Crystal record: ZrSi2Ge3 (Cm)

ZrSi2Ge3 was built from SnSi2Ge3 (Cm; itself made from SiGe by substitution) by replacing Sn by Zr.

PBEsol: plane-wave DFT, gave the structure
PET-OMAD-S: machine-learned potential, relaxed for itself

Computing times, on virtual CPUs of a shared Intel Xeon (Granite Rapids) server
Method | k-points | One run
PBEsol | 8×4×8 | 3.4 min on 2 CPUs
PET-OMAD-S | n/a | under 1 s on 1 CPU
One run is the wall time to compute the 12-atom cell from scratch, at fixed geometry with those k-points, plus any analysis of its bands, orbitals and charges, which differs between methods.

An atom moved by 1.5 Å as the cell relaxed, so its bonds may not be those that it was built with. The cell's proportions changed by 23% as it relaxed. The density of states is a broadened average over interpolated bands, and can be 20% or more from the value at the Fermi level itself.

{"space_group": "Cm (No. 8)", "abc_angstrom": [18.044, 3.82, 7.66], "angles": [90, 113.47, 90], "sites": [["Si", "2a", 0.6564, 0, 0.787], ["Si", "2a", 0.3365, 0, 0.6231], ["Si", "2a", 0.9737, 0, 0.5014], ["Si", "2a", 0.3167, 0, 0.1189], ["Ge", "2a", 0.6129, 0, 0.0449], ["Ge", "2a", 0.2401, 0, 0.7914], ["Ge", "2a", 0.9328, 0, 0.7813], ["Ge", "2a", 0.5516, 0, 0.4768], ["Ge", "2a", 0.2209, 0, 0.2556], ["Ge", "2a", 0.8959, 0, 0.1664], ["Zr", "2a", 0.0526, 0, 0.202], ["Zr", "2a", 0.71, 0, 0.5014]]}

Property | Method and value
Formation energy (eV/atom) | PBEsol gives −0.029, PET-OMAD-S gives −0.035
Volume per atom (Å³) | PBEsol gives 20.18, PET-OMAD-S gives 20.05
Bulk modulus (GPa) | PET-OMAD-S gives 75
Density of states within 0.4 eV of E_F (states/eV per atom) | PBEsol gives 0.34

It has no band gap in PBEsol.

At 0 K, PET-OMAD-S finds no imaginary vibration in a supercell of 24 atoms.